Relaxed structures: Sr2F3Cl

Films of Sr2F3Cl with (11-20) faces were cut to different thicknesses. Each has the bulk's composition, and bare surfaces. Indices refer to the conventional cell of the ordered crystal (R3m). The in-plane lattice was held at the bulk's, and all atoms relaxed.

Sr2F3Cl (R3m), relaxed in PBE (GPAW):
{"group": "R3m", "cell": {"a": 4.175, "c": 24.708}, "sites": [["Cl", "3a", 0, 0, 0.8773], ["F", "3a", 0, 0, 0.1137], ["F", "3a", 0, 0, 0.379], ["F", "3a", 0, 0, 0.6494], ["Sr", "3a", 0, 0, 0.0049], ["Sr", "3a", 0, 0, 0.4758]]}

The (11-20) surface of Sr2F3Cl (R3m), 4.2 Å film, relaxed in PBE (GPAW):
12
Lattice="8.5813 0 0 -2.031 6.9399 0 0 0 15.0874" pbc="T T F"
F 7.096 0.939 6.343
Cl 1.873 4.456 6.359
F -1.247 5.611 6.382
Sr 4.812 0.299 6.685
F 4.991 2.693 6.704
Sr 7.432 3.351 6.965
Sr 6.417 6.821 8.123
Sr 3.796 3.769 8.402
F 3.976 6.163 8.383
Cl 2.888 0.986 8.729
F -0.232 2.142 8.705
F 6.081 4.409 8.744

The (11-20) surface of Sr2F3Cl (R3m), 6.3 Å film, relaxed in PBE (GPAW):
18
Lattice="8.5813 0 0 -2.031 6.9399 0 0 0 17.1748" pbc="T T F"
Cl 1.948 4.439 6.219
F 7.136 0.937 6.496
Sr 4.915 0.233 6.564
F -1.283 5.736 6.635
F 4.922 2.61 6.654
Sr 7.369 3.425 6.688
Cl 2.898 0.807 8.587
F -0.133 2.483 8.587
Sr 3.703 3.643 8.587
F 6.061 4.239 8.587
F 3.832 6.195 8.587
Sr 6.462 6.863 8.587
F 4.922 2.61 10.521
Sr 7.369 3.425 10.486
F -1.283 5.736 10.54
Sr 4.915 0.233 10.611
F 7.136 0.937 10.679
Cl 1.948 4.439 10.956

The (11-20) surface of Sr2F3Cl (R3m), 8.3 Å film, relaxed in PBE (GPAW):
24
Lattice="8.5813 0 0 -2.031 6.9399 0 0 0 19.2622" pbc="T T F"
Cl 1.936 4.441 6.185
F 7.158 0.938 6.515
Sr 4.917 0.239 6.576
F 4.991 2.635 6.635
F -1.334 5.702 6.576
Sr 7.421 3.415 6.812
Cl 2.897 0.855 8.546
Sr 3.749 3.671 8.452
F 3.793 6.158 8.548
Sr 6.421 6.876 8.468
F -0.149 2.45 8.706
F 6.084 4.26 8.717
F 7.099 0.79 10.545
F -1.165 5.919 10.556
F 4.809 2.688 10.714
Cl 1.882 4.325 10.716
Sr 4.765 0.201 10.81
Sr 7.436 3.406 10.794
Sr 6.405 6.885 12.45
F 3.975 6.105 12.627
F -0.319 2.232 12.686
Sr 3.901 3.708 12.686
F 6.142 4.408 12.747
Cl 2.951 0.971 13.077
